Relaxed structures: BeZnGe2As4

In BeZnGe2As4, every As atom was replaced by Sb or Bi. Each began in the structure of BeZnGe2As4, and the atoms and the lattice relaxed within its symmetry.

BeZnGe2As4 (I-4), relaxed in HISS:
{"group": "I-4", "cell": {"a": 5.509, "c": 10.99}, "sites": [["As", "8g", 0.2364, 0.7609, 0.1197], ["Be", "2a", 0, 0, 0], ["Ge", "2b", 0, 0, 0.5], ["Ge", "2c", 0, 0.5, 0.25], ["Zn", "2d", 0, 0.5, 0.75]]}

BeZnGe2Sb4 (I-4), relaxed in PBEsol:
{"group": "I-4", "cell": {"a": 5.954, "c": 11.946}, "sites": [["Be", "2a", 0, 0, 0], ["Ge", "2b", 0, 0, 0.5], ["Ge", "2c", 0, 0.5, 0.25], ["Sb", "8g", 0.2306, 0.2379, 0.8795], ["Zn", "2d", 0, 0.5, 0.75]]}

BeZnGe2Sb4 (I-4), relaxed in HSE06:
{"group": "I-4", "cell": {"a": 5.987, "c": 11.99}, "sites": [["Be", "2a", 0, 0, 0], ["Ge", "2b", 0, 0, 0.5], ["Ge", "2c", 0, 0.5, 0.25], ["Sb", "8g", 0.2342, 0.2371, 0.8798], ["Zn", "2d", 0, 0.5, 0.75]]}

BeZnGe2Bi4 (I-4), relaxed in HISS:
{"group": "I-4", "cell": {"a": 6.15, "c": 12.35}, "sites": [["Be", "2a", 0, 0, 0], ["Bi", "8g", 0.2331, 0.238, 0.8795], ["Ge", "2b", 0, 0, 0.5], ["Ge", "2c", 0, 0.5, 0.25], ["Zn", "2d", 0, 0.5, 0.75]]}
